Relaxed structures: Si3C4

The amount of Ga in Si3C4 was varied, by putting it in place of one Si atom (site 6 of 6) in cells of 28 and 14 atoms. In each cell the atoms and the lattice relaxed.

Si3C4 (Imm2), relaxed in HSEsol:
{"group": "Imm2", "cell": {"a": 2.912, "b": 2.978, "c": 31.003}, "sites": [["C", "2a", 0, 0, 0.0037], ["C", "2a", 0, 0, 0.1472], ["C", "2a", 0, 0, 0.275], ["C", "2a", 0, 0, 0.4319], ["C", "2a", 0, 0, 0.5755], ["C", "2a", 0, 0, 0.7029], ["C", "2b", 0, 0.5, 0.1751], ["C", "2b", 0, 0.5, 0.9041], ["Si", "2a", 0, 0, 0.8675], ["Si", "2b", 0, 0.5, 0.0393], ["Si", "2b", 0, 0.5, 0.3102], ["Si", "2b", 0, 0.5, 0.4679], ["Si", "2b", 0, 0.5, 0.6108], ["Si", "2b", 0, 0.5, 0.7389]]}

Ga substituting for Si (site 6 of 6) in Si3C4 (Imm2), 8.33% Ga, relaxed in r2SCAN:
28
Lattice="-3.0236 2.9598 0 -3.0237 -2.9599 0 1.5118 1.4799 15.5478" pbc="T T T"
Si -3.024 -1.48 0.976
Ga -3.024 1.48 0.99
C -1.57 -1.48 2.21
C -1.453 1.48 2.21
C -4.536 0 3.065
C -1.512 0 3.065
Si -3.024 0.023 4.149
Si -3.024 2.937 4.149
Si -3.024 -1.48 5.901
Si -3.024 1.48 5.928
C -1.519 -1.48 6.981
C -1.505 1.48 6.981
Si -1.512 0 8.112
Si -1.512 2.96 8.112
C -3.024 0.004 9.196
C -3.023 2.956 9.196
C -3.024 1.48 10.088
C 0 1.48 10.088
C -1.513 -1.478 10.963
C -1.511 1.478 10.963
Si -1.512 0 12.107
Si -1.512 2.96 12.092
C -3.037 0 13.166
C -3.01 2.96 13.166
Si -3.024 1.48 14.31
Si 0 1.48 14.31
C -1.512 -1.414 15.372
C -1.512 1.414 15.372

Ga substituting for Si (site 6 of 6) in Si3C4 (Imm2), 8.33% Ga, relaxed in PBEsol:
28
Lattice="-3.005 2.9307 0 -3.005 -2.9307 0 1.5025 1.4653 15.6675" pbc="T T T"
Si -3.005 -1.465 0.97
Ga -3.005 1.465 0.988
C -1.563 -1.465 2.233
C -1.442 1.465 2.233
C -4.507 0 3.048
C -1.502 0 3.048
Si -3.005 0.028 4.178
Si -3.005 2.903 4.178
Si -3.005 -1.465 5.967
Si -3.005 1.465 6.004
C -1.512 -1.465 7.053
C -1.493 1.465 7.053
Si -1.502 0 8.192
Si -1.502 2.931 8.191
C -3.006 0.005 9.299
C -3.004 2.926 9.299
C -3.005 1.465 10.173
C 0 1.465 10.173
C -1.504 -1.463 11.033
C -1.501 1.463 11.033
Si -1.502 0 12.191
Si -1.502 2.931 12.176
C -3.018 0 13.26
C -2.992 2.93 13.26
Si -3.005 1.465 14.408
Si 0 1.465 14.408
C -1.503 -1.403 15.482
C -1.502 1.403 15.482

Ga substituting for Si (site 6 of 6) in Si3C4 (Imm2), 8.33% Ga, relaxed in HSE06:
28
Lattice="-3.0169 2.9434 0 -3.0169 -2.9433 0 1.5084 1.4717 15.5316" pbc="T T T"
Si -3.017 -1.472 0.982
Ga -3.017 1.472 0.993
C -1.568 -1.472 2.215
C -1.449 1.472 2.215
C -4.525 0 3.057
C -1.508 0 3.057
Si -3.017 0.019 4.132
Si -3.017 2.925 4.132
Si -3.017 -1.472 5.902
Si -3.017 1.472 5.924
C -1.514 -1.471 6.976
C -1.503 1.471 6.976
Si -1.508 0 8.113
Si -1.508 2.943 8.112
C -3.018 0.003 9.198
C -3.016 2.941 9.198
C -3.017 1.472 10.077
C 0 1.472 10.077
C -1.509 -1.47 10.939
C -1.508 1.47 10.939
Si -1.508 0 12.092
Si -1.508 2.943 12.076
C -3.031 0 13.147
C -3.003 2.943 13.147
Si -3.017 1.472 14.296
Si 0 1.472 14.296
C -1.508 -1.404 15.354
C -1.508 1.404 15.354

Ga substituting for Si (site 6 of 6) in Si3C4 (Imm2), 16.7% Ga, relaxed in r2SCAN:
14
Lattice="0 -2.9226 0 -3.0191 0 0 1.5096 -1.4613 -15.8979" pbc="T T T"
Ga -1.51 -2.923 -14.887
C 0 -2.923 -13.521
C 0 -1.461 -12.7
Si -1.51 -1.461 -11.591
Si -1.51 -2.923 -9.78
C 0 -2.923 -8.724
Si 0 -1.461 -7.58
C -1.51 -1.461 -6.489
C -1.51 -2.923 -5.599
C 0 -2.923 -4.725
Si 0 -1.461 -3.578
C -1.51 -1.461 -2.513
Si -1.51 -2.923 -1.349
C 0 -2.923 -0.301

Ga substituting for Si (site 6 of 6) in Si3C4 (Imm2), 16.7% Ga, relaxed in PBEsol:
14
Lattice="0 -2.8909 0 -3.0005 0 0 1.5002 -1.4455 -16.0232" pbc="T T T"
Ga -1.5 -2.891 -15.002
C 0 -2.891 -13.626
C 0 -1.445 -12.839
Si -1.5 -1.445 -11.683
Si -1.5 -2.891 -9.846
C 0 -2.891 -8.775
Si 0 -1.445 -7.62
C -1.5 -1.445 -6.51
C -1.5 -2.891 -5.637
C 0 -2.891 -4.778
Si 0 -1.445 -3.615
C -1.5 -1.445 -2.54
Si -1.5 -2.891 -1.369
C 0 -2.891 -0.31

Ga substituting for Si (site 6 of 6) in Si3C4 (Imm2), 16.7% Ga, relaxed in HSE06:
14
Lattice="0 -2.9085 0 -3.0111 0 0 1.5056 -1.4542 -15.8827" pbc="T T T"
Ga -1.506 -2.908 -14.87
C 0 -2.908 -13.491
C 0 -1.454 -12.69
Si -1.506 -1.454 -11.587
Si -1.506 -2.908 -9.765
C 0 -2.908 -8.714
Si 0 -1.454 -7.565
C -1.506 -1.454 -6.473
C -1.506 -2.908 -5.596
C 0 -2.908 -4.735
Si 0 -1.454 -3.579
C -1.506 -1.454 -2.518
Si -1.506 -2.908 -1.35
C 0 -2.908 -0.305

Ga substituting for Si (site 6 of 6) in Si3C4 (Imm2), 16.7% Ga, relaxed in HSEsol:
14
Lattice="0 -2.8922 0 -2.9975 0 0 1.4987 -1.4461 -15.8405" pbc="T T T"
Ga -1.499 -2.892 -14.829
C 0 -2.892 -13.46
C 0 -1.446 -12.668
Si -1.499 -1.446 -11.561
Si -1.499 -2.892 -9.739
C 0 -2.892 -8.69
Si 0 -1.446 -7.542
C -1.499 -1.446 -6.45
C -1.499 -2.892 -5.579
C 0 -2.892 -4.725
Si 0 -1.446 -3.568
C -1.499 -1.446 -2.509
Si -1.499 -2.892 -1.344
C 0 -2.892 -0.299
